Orthorhombic Nb3HfO8 from first principles

This crystal was derived from Nb3TiO8 (Cmmm; itself made from NbO2 by substitution) by replacing Ti by Hf, then rearranging the Hf and Nb atoms into a pattern of space group Imm2.

How was it computed?
Our DFT code relaxed the cell in r2SCAN, with our DFT code's soft PAW datasets, plane waves to 500 eV, Gaussian smearing of 0.1 eV. A copy was also relaxed with the machine-learned potential MACE-MPA-0.

Computing times, on virtual CPUs of a shared Intel Xeon (Granite Rapids) server
Method | k-points | One run
r2SCAN (our DFT code) | 5×5×5 | 5 min on 2 CPUs
r2SCAN (VASP) | 5×5×5 | not given
r2SCAN+rVV10 (our DFT code) | 5×5×5 | 2.1 min on 2 CPUs
MACE-MPA-0 | n/a | under 1 s on 1 CPU
One run is the wall time to compute the 24-atom cell from scratch, at fixed geometry with those k-points, plus any analysis of its bands, orbitals and charges, which differs between methods.

The density of states is a broadened average over interpolated bands, and can be 20% or more from the value at the Fermi level itself.

Where are the atoms?
Orthorhombic, Imm2 (No. 44), with a = 6.891 Å, b = 6.902 Å, c = 12.143 Å
O 4c (0.300, 0, 0.5019), 4c (0.281, 0, 0.0097), 4d (0, 0.195, 0.1271), 4d (0, 0.219, 0.6350), 4c (0.295, 0, 0.7603), 4c (0.304, 0, 0.2586), 4d (0, 0.204, 0.3862), 4d (0, 0.207, 0.8820)
Hf 2a (0, 0, 0.2567), 2b (0, 1/2, 0.1346)
Nb 2a (0, 0, 0.7422), 2b (1/2, 0, 0.1142), 2a (0, 0, 0.9917), 2a (0, 0, 0.5198), 2b (0, 1/2, 0.3915), 2b (1/2, 0, 0.3730)

What does the calculation predict?
Property | r2SCAN | MACE-MPA-0
Formation energy (eV/atom) | −2.998 | −2.849
Volume per atom (Å³) | 12.03 | 12.43
Bulk modulus (GPa) | n/a | 213
Density of states within 0.4 eV of E_F (states/eV per atom) | 0.26 | n/a

It has no band gap in r2SCAN, and the states at the Fermi level are mainly Nb d.

What is known of its stability?
At 0 K, MACE-MPA-0 finds no imaginary vibration at the zone centre.